Ag2Sb2S3Te3 (Cm)

Ag2Sb2S3Te3 was built from Ag2P2S3Te3 (Cm; itself made from AgPS3 by substitution) by replacing P by Sb.

Method
We optimised the atoms and lattice with plane-wave PBEsol, keeping the symmetry. For comparison we relaxed it with the machine-learned potential MACE-MPA-0.

Computing times, on virtual CPUs of a shared Intel Xeon (Granite Rapids) server
Method | k-points | One run
PBEsol | 5×5×6 | 3.9 min on 1 CPU
MACE-MPA-0 | n/a | under 1 s on 1 CPU
One run is the wall time to compute the 10-atom cell from scratch, at fixed geometry with those k-points, plus any analysis of its bands, orbitals and charges, which differs between methods.

A machine-learned potential finds that this structure, once disturbed, distorts and gains at least 29 meV per atom. The density of states is a broadened average over interpolated bands, and can be 20% or more from the value at the Fermi level itself. The formation energy's elemental references include the S8 molecule.

Structure
The crystal is monoclinic (Cm). Its primitive cell in extended XYZ format, in Å:
10
Lattice="6.3126 -3.9072 0.657 6.3126 3.9072 0.657 -4.2222 0 5.1274" pbc="T T T"
Sb 3.391 0 1.725
Sb 5.036 0 4.819
S 7.684 0 1.554
S 7.289 0 5.582
S 1.058 0 1.301
Ag 2.18 1.898 5.721
Ag 2.18 -1.898 5.721
Te 0.369 0 4.292
Te 4.304 -2.354 3.31
Te 4.304 2.354 3.31

Properties
Method | Formation energy (eV/atom) | Volume per atom (Å³) | Density of states at E_F (states/eV per atom)
PBEsol | 0.055 | 27.46 | 0.19
MACE-MPA-0 | −0.003 | 31.21 | n/a

It has no band gap in PBEsol, and the states at the Fermi level are mainly Te p and S p.

Stability
At 0 K, MACE-MPA-0 finds it unstable, with imaginary vibration at the zone centre (down to 39i cm⁻¹). In PBEsol it is unstable against its elements.